Relaxed structures: HfZr3CN3

One point defect at a time was put into HfZr3CN3: Hf-on-Zr antisite (site 3 of 3); C interstitial; N interstitial. The perfect cell has 32 atoms. Its lattice was held, and the atoms relaxed.

HfZr3CN3 (R3m), relaxed in r2SCAN (VASP):
{"group": "R3m", "cell": {"a": 3.253, "c": 31.934}, "sites": [["C", "3a", 0, 0, 0.5003], ["Hf", "3a", 0, 0, 0.6259], ["N", "3a", 0, 0, 0.2533], ["N", "3a", 0, 0, 0.7484], ["N", "3a", 0, 0, 0.9979], ["Zr", "3a", 0, 0, 0.1253], ["Zr", "3a", 0, 0, 0.3741], ["Zr", "3a", 0, 0, 0.8747]]}

A neutral Hf-on-Zr antisite (site 3 of 3) in HfZr3CN3 (R3m), 32-atom cell, relaxed in r2SCAN (VASP):
{"group": "R3m", "cell": {"a": 6.506, "c": 31.934}, "sites": [["C", "3a", 0, 0, 0.5004], ["C", "9b", 0.0024, 0.5012, 0.5008], ["Hf", "3a", 0, 0, 0.6259], ["Hf", "3a", 0, 0, 0.8746], ["Hf", "9b", 0, 0.5, 0.6258], ["N", "3a", 0, 0, 0.2533], ["N", "3a", 0, 0, 0.7484], ["N", "3a", 0, 0, 0.9979], ["N", "9b", 0.0005, 0.5002, 0.7486], ["N", "9b", 0.167, 0.3339, 0.3311], ["N", "9b", 0.1689, 0.3378, 0.5861], ["Zr", "3a", 0, 0, 0.1254], ["Zr", "3a", 0, 0, 0.374], ["Zr", "9b", 0.0001, 0.5, 0.3741], ["Zr", "9b", 0.0002, 0.5001, 0.1254], ["Zr", "9b", 0.1667, 0.3334, 0.2081]]}

A neutral Hf-on-Zr antisite (site 3 of 3) in HfZr3CN3 (R3m), 32-atom cell, relaxed in PBEsol (VASP):
{"group": "R3m", "cell": {"a": 6.464, "c": 31.678}, "sites": [["C", "3a", 0, 0, 0.4997], ["C", "9b", 0.1677, 0.3353, 0.8326], ["Hf", "3a", 0, 0, 0.1251], ["Hf", "3a", 0, 0, 0.3743], ["Hf", "9b", 0, 0.5, 0.3742], ["N", "3a", 0, 0, 0.0017], ["N", "3a", 0, 0, 0.2514], ["N", "3a", 0, 0, 0.7472], ["N", "9b", 0.0005, 0.5003, 0.0018], ["N", "9b", 0.004, 0.502, 0.7476], ["N", "9b", 0.1668, 0.3337, 0.5846], ["Zr", "3a", 0, 0, 0.6259], ["Zr", "3a", 0, 0, 0.8748], ["Zr", "9b", 0.1667, 0.3334, 0.4583], ["Zr", "9b", 0.1667, 0.3334, 0.9592], ["Zr", "9b", 0.1667, 0.3335, 0.2082]]}

A neutral C interstitial in HfZr3CN3 (R3m), 32-atom cell, relaxed in r2SCAN (VASP):
33
Lattice="6.5058 0 0 3.2529 -5.6342 0 -3.2529 1.8781 -10.6447" pbc="T T T"
N 3.26 -3.774 -10.536
N 0.017 -3.746 -10.541
N -1.599 -0.923 -10.528
N 1.614 -0.924 -10.536
Hf 0.01 -1.87 -9.305
Hf 3.237 -1.887 -9.343
Hf -1.614 0.943 -9.305
Hf 1.64 0.947 -9.281
N 0.001 0.001 -8.203
N 4.854 -2.862 -8.078
N 3.201 0.001 -8.078
N 1.636 -2.811 -8.048
Zr 4.677 -1.056 -6.8
Zr 3.281 -3.842 -6.596
Zr 6.522 -3.747 -6.616
Zr 1.566 -0.871 -6.596
C -0.379 -0.219 -5.611
C 3.225 -1.894 -5.317
C -0.096 -1.691 -5.264
C -1.512 0.763 -5.264
C 5.022 -4.613 -5.22
Zr 1.66 -2.798 -3.951
Zr 4.903 -2.806 -3.947
Zr 3.274 0.015 -3.947
Zr 0.137 0.079 -3.632
N 6.551 -3.73 -2.571
N 3.269 -3.684 -2.5
N 1.696 -0.961 -2.5
N 4.911 -0.921 -2.526
Zr 3.271 -1.868 -1.267
Zr 4.935 -4.663 -1.234
Zr 8.124 -4.659 -1.229
Zr 6.533 -1.904 -1.229

A neutral C interstitial in HfZr3CN3 (R3m), 32-atom cell, relaxed in PBEsol (VASP):
33
Lattice="6.4636 0 0 3.2318 -5.5976 0 -3.2318 1.8659 -10.5593" pbc="T T T"
N 0.016 -3.722 -10.465
N 3.238 -3.743 -10.462
N -1.594 -0.92 -10.454
N 1.609 -0.922 -10.462
Hf 3.217 -1.875 -9.256
Hf 0.008 -1.861 -9.228
Hf -1.607 0.938 -9.228
Hf 1.627 0.939 -9.212
N -0.001 -0.001 -8.115
N 1.626 -2.793 -7.966
N 4.827 -2.849 -8
N 3.178 0.007 -8
Zr 4.653 -1.045 -6.758
Zr 3.258 -3.803 -6.561
Zr 6.478 -3.724 -6.573
Zr 1.567 -0.875 -6.561
C -0.362 -0.209 -5.567
C 3.208 -1.88 -5.274
C 4.975 -4.591 -5.181
C -0.094 -1.67 -5.225
C -1.493 0.753 -5.225
Zr 1.65 -2.779 -3.907
Zr 4.865 -2.784 -3.908
Zr 3.253 0.008 -3.908
Zr 0.132 0.076 -3.591
N 3.247 -3.659 -2.484
N 6.504 -3.709 -2.55
N 1.687 -0.957 -2.484
N 4.876 -0.916 -2.511
Zr 3.251 -1.855 -1.252
Zr 4.895 -4.637 -1.223
Zr 8.076 -4.633 -1.22
Zr 6.489 -1.885 -1.22

A neutral N interstitial in HfZr3CN3 (R3m), 32-atom cell, relaxed in r2SCAN (VASP):
{"group": "R3m", "cell": {"a": 6.506, "c": 31.934}, "sites": [["C", "3a", 0, 0, 0.5039], ["C", "9b", 0.1667, 0.3335, 0.8336], ["Hf", "3a", 0, 0, 0.625], ["Hf", "9b", 0.1677, 0.3355, 0.9582], ["N", "3a", 0, 0, 0.2529], ["N", "3a", 0, 0, 0.4599], ["N", "3a", 0, 0, 0.7471], ["N", "3a", 0, 0, 0.9972], ["N", "9b", 0.001, 0.5005, 0.253], ["N", "9b", 0.004, 0.502, 0.9974], ["N", "9b", 0.0196, 0.5098, 0.7441], ["Zr", "3a", 0, 0, 0.1234], ["Zr", "3a", 0, 0, 0.375], ["Zr", "3a", 0, 0, 0.8754], ["Zr", "9b", 0.0062, 0.5031, 0.8756], ["Zr", "9b", 0.1668, 0.3337, 0.7056], ["Zr", "9b", 0.1766, 0.3532, 0.4583]]}

A neutral N interstitial in HfZr3CN3 (R3m), 32-atom cell, relaxed in PBEsol (VASP):
{"group": "R3m", "cell": {"a": 6.464, "c": 31.678}, "sites": [["C", "3a", 0, 0, 0.4973], ["C", "9b", 0, 0.5, 0.4995], ["Hf", "3a", 0, 0, 0.3751], ["Hf", "9b", 0.0021, 0.5011, 0.3751], ["N", "3a", 0, 0, 0.0025], ["N", "3a", 0, 0, 0.2531], ["N", "3a", 0, 0, 0.5414], ["N", "3a", 0, 0, 0.7476], ["N", "9b", 0.167, 0.3341, 0.0808], ["N", "9b", 0.1684, 0.3369, 0.3355], ["N", "9b", 0.1769, 0.3539, 0.5887], ["Zr", "3a", 0, 0, 0.1243], ["Zr", "3a", 0, 0, 0.6247], ["Zr", "3a", 0, 0, 0.8766], ["Zr", "9b", 0.001, 0.5005, 0.6276], ["Zr", "9b", 0.021, 0.5105, 0.8754], ["Zr", "9b", 0.1693, 0.3385, 0.4575]]}
